Computed properties of TaNb3S4Se4 (P3m1)

TaNb3S4Se4 was modelled from TaW3S4Se4 (P3m1; itself made from WS2 by substitution) by replacing W by Nb.

How was it computed?
The geometry is from PBE+D3(BJ) (VASP, 450 eV cutoff) under symmetry constraints.

Computing times, on virtual CPUs of a shared server
Method | k-points | One run
PBE+D3(BJ) (VASP) | 11×11×1 | 2.3 min on 2 CPUs
One run is the wall time to compute the 12-atom cell from scratch, at fixed geometry with those k-points, plus any analysis of its bands, orbitals and charges, which differs between methods.

The density of states is a broadened average over interpolated bands, and can be 20% or more from the value at the Fermi level itself. The orbitals' densities at the program's own Fermi level add up to more than the PBE+D3(BJ) density of states. Two such values in three are over 10% too low, and some by half. The formation energy's elemental references include the S8 molecule.

Where are the atoms?
The crystal is trigonal (P3m1). Its primitive cell in POSCAR format:
TaNb3S4Se4
1.0
3.364 0 0
-1.682 2.9133 0
0 0 24.4366
S Se Ta Nb
4 4 1 3
Direct
0.6667 0.3333 0.054
0.6667 0.3333 0.5642
0.3333 0.6667 0.9411
0.6667 0.3333 0.6903
0.3333 0.6667 0.3077
0.3333 0.6667 0.4472
0.6667 0.3333 0.1866
0.3333 0.6667 0.8086
0.3333 0.6667 0.1157
0.6667 0.3333 0.3776
0.3333 0.6667 0.6273
0.6667 0.3333 0.8796

What does the calculation predict?
Property | PBE+D3(BJ)
Formation energy (eV/atom) | −0.995
Volume per atom (Å³) | 19.96
Density of states within 0.4 eV of E_F (states/eV per atom) | 0.69

It has no band gap in PBE+D3(BJ). The tight-binding model GFN1-xTB disagrees on the volume per atom, giving 16.89 Å³.